Relaxed structures: HfSe3

In HfSe3, a fraction x of the Se atoms was replaced by Te. Every composition used one cell of 8 atoms with 6 of these sites, and the atoms and the lattice relaxed.

HfSe3 (P21/m), relaxed in BEEF-vdW (VASP):
{"group": "P2_1/m", "cell": {"a": 5.521, "b": 3.753, "c": 9.935, "beta": 97.26}, "sites": [["Hf", "2e", 0.2162, 0.75, 0.3501], ["Se", "2e", 0.0386, 0.75, 0.8135], ["Se", "2e", 0.2618, 0.25, 0.551], ["Se", "2e", 0.3929, 0.25, 0.1842]]}

Hf2TeSe5 (Pm), relaxed in rVV10 (our DFT code):
{"group": "Pm", "cell": {"a": 5.498, "b": 3.799, "c": 9.87, "beta": 96.54}, "sites": [["Hf", "1a", 0.7837, 0, 0.6499], ["Hf", "1b", 0.2181, 0.5, 0.3439], ["Se", "1a", 0.2592, 0, 0.547], ["Se", "1a", 0.403, 0, 0.1763], ["Se", "1a", 0.9597, 0, 0.1822], ["Se", "1b", 0.5762, 0.5, 0.8028], ["Se", "1b", 0.7407, 0.5, 0.447], ["Te", "1b", 0.0595, 0.5, 0.8509]]}

Hf2TeSe5 (Pm), relaxed in BEEF-vdW (VASP):
{"group": "Pm", "cell": {"a": 5.533, "b": 3.798, "c": 10.175, "beta": 96.9}, "sites": [["Hf", "1a", 0.7837, 0, 0.644], ["Hf", "1b", 0.2187, 0.5, 0.3515], ["Se", "1a", 0.26, 0, 0.5453], ["Se", "1a", 0.3974, 0, 0.1901], ["Se", "1a", 0.9667, 0, 0.1926], ["Se", "1b", 0.58, 0.5, 0.7902], ["Se", "1b", 0.7419, 0.5, 0.4491], ["Te", "1b", 0.0517, 0.5, 0.8372]]}

Hf2TeSe5 (Pm), relaxed in HSE06+D3(BJ) (our DFT code):
{"group": "Pm", "cell": {"a": 5.336, "b": 3.722, "c": 9.49, "beta": 97.02}, "sites": [["Hf", "1a", 0.7854, 0, 0.6526], ["Hf", "1b", 0.2184, 0.5, 0.3435], ["Se", "1a", 0.262, 0, 0.5496], ["Se", "1a", 0.3953, 0, 0.1695], ["Se", "1a", 0.9574, 0, 0.1778], ["Se", "1b", 0.5795, 0.5, 0.8085], ["Se", "1b", 0.7409, 0.5, 0.4452], ["Te", "1b", 0.0612, 0.5, 0.8533]]}

HfTe2Se (P21/m), relaxed in rVV10 (our DFT code):
{"group": "P2_1/m", "cell": {"a": 5.749, "b": 3.87, "c": 10.164, "beta": 100.73}, "sites": [["Hf", "2e", 0.1892, 0.75, 0.3217], ["Se", "2e", 0.088, 0.75, 0.8196], ["Te", "2e", 0.2709, 0.25, 0.5541], ["Te", "2e", 0.3848, 0.25, 0.1499]]}

HfTe2Se (P21/m), relaxed in BEEF-vdW (VASP):
{"group": "P2_1/m", "cell": {"a": 5.734, "b": 3.858, "c": 10.426, "beta": 100.33}, "sites": [["Hf", "2e", 0.1923, 0.75, 0.3291], ["Se", "2e", 0.0809, 0.75, 0.8083], ["Te", "2e", 0.2706, 0.25, 0.5524], ["Te", "2e", 0.3805, 0.25, 0.1592]]}

HfTe2Se (P21/m), relaxed in r2SCAN+rVV10 (our DFT code):
{"group": "P2_1/m", "cell": {"a": 5.631, "b": 3.83, "c": 10.075, "beta": 100.5}, "sites": [["Hf", "2e", 0.1904, 0.75, 0.3241], ["Se", "2e", 0.0858, 0.75, 0.8173], ["Te", "2e", 0.2703, 0.25, 0.5535], ["Te", "2e", 0.3832, 0.25, 0.1512]]}

HfTe2Se (P21/m), relaxed in HSE06+D3(BJ) (our DFT code):
{"group": "P2_1/m", "cell": {"a": 5.507, "b": 3.751, "c": 9.722, "beta": 100.3}, "sites": [["Hf", "2e", 0.1909, 0.75, 0.3184], ["Se", "2e", 0.089, 0.75, 0.8303], ["Te", "2e", 0.2695, 0.25, 0.5559], ["Te", "2e", 0.3967, 0.25, 0.1446]]}

HfTe2Se (P21/m), relaxed in LDA (SIESTA):
{"group": "P2_1/m", "cell": {"a": 5.627, "b": 3.75, "c": 9.772, "beta": 100.39}, "sites": [["Hf", "2e", 0.1916, 0.75, 0.3202], ["Se", "2e", 0.0865, 0.75, 0.8237], ["Te", "2e", 0.2704, 0.25, 0.5563], ["Te", "2e", 0.3934, 0.25, 0.1472]]}

Hf2Te5Se (Pm), relaxed in rVV10 (our DFT code):
{"group": "Pm", "cell": {"a": 5.907, "b": 3.909, "c": 10.169, "beta": 99.28}, "sites": [["Hf", "1a", 0.8065, 0, 0.6788], ["Hf", "1b", 0.2084, 0.5, 0.3311], ["Se", "1b", 0.07, 0.5, 0.8195], ["Te", "1a", 0.2722, 0, 0.5562], ["Te", "1a", 0.3946, 0, 0.1548], ["Te", "1a", 0.9141, 0, 0.1679], ["Te", "1b", 0.5959, 0.5, 0.8423], ["Te", "1b", 0.7383, 0.5, 0.4495]]}

Hf2Te5Se (Pm), relaxed in BEEF-vdW (VASP):
{"group": "Pm", "cell": {"a": 5.928, "b": 3.921, "c": 10.41, "beta": 98.11}, "sites": [["Hf", "1a", 0.7954, 0, 0.666], ["Hf", "1b", 0.2105, 0.5, 0.3381], ["Se", "1b", 0.0467, 0.5, 0.805], ["Te", "1a", 0.267, 0, 0.5552], ["Te", "1a", 0.4039, 0, 0.1701], ["Te", "1a", 0.9277, 0, 0.1774], ["Te", "1b", 0.6125, 0.5, 0.8379], ["Te", "1b", 0.7363, 0.5, 0.4503]]}

Hf2Te5Se (Pm), relaxed in HSE06+D3(BJ) (our DFT code):
{"group": "Pm", "cell": {"a": 5.655, "b": 3.784, "c": 9.758, "beta": 99.62}, "sites": [["Hf", "1a", 0.8086, 0, 0.6807], ["Hf", "1b", 0.2052, 0.5, 0.327], ["Se", "1b", 0.0779, 0.5, 0.8282], ["Te", "1a", 0.2733, 0, 0.5593], ["Te", "1a", 0.3953, 0, 0.1479], ["Te", "1a", 0.9032, 0, 0.16], ["Te", "1b", 0.5985, 0.5, 0.8506], ["Te", "1b", 0.7378, 0.5, 0.4463]]}

HfTe3 (P21/m), relaxed in r2SCAN+D3(BJ) (our DFT code):
{"group": "P2_1/m", "cell": {"a": 5.907, "b": 3.926, "c": 10.148, "beta": 97.83}, "sites": [["Hf", "2e", 0.2117, 0.75, 0.3345], ["Te", "2e", 0.0668, 0.75, 0.8291], ["Te", "2e", 0.2629, 0.25, 0.5517], ["Te", "2e", 0.4075, 0.25, 0.1657]]}

HfTe3 (P21/m), relaxed in BEEF-vdW (VASP):
{"group": "P2_1/m", "cell": {"a": 6.031, "b": 3.951, "c": 10.393, "beta": 97.25}, "sites": [["Hf", "2e", 0.2149, 0.75, 0.3367], ["Te", "2e", 0.0576, 0.75, 0.8245], ["Te", "2e", 0.2618, 0.25, 0.551], ["Te", "2e", 0.4133, 0.25, 0.1723]]}

HfTe3 (P21/m), relaxed in LDA (SIESTA):
{"group": "P2_1/m", "cell": {"a": 5.897, "b": 3.819, "c": 9.832, "beta": 97.99}, "sites": [["Hf", "2e", 0.2109, 0.75, 0.3293], ["Te", "2e", 0.0739, 0.75, 0.8348], ["Te", "2e", 0.2644, 0.25, 0.5552], ["Te", "2e", 0.4121, 0.25, 0.1584]]}
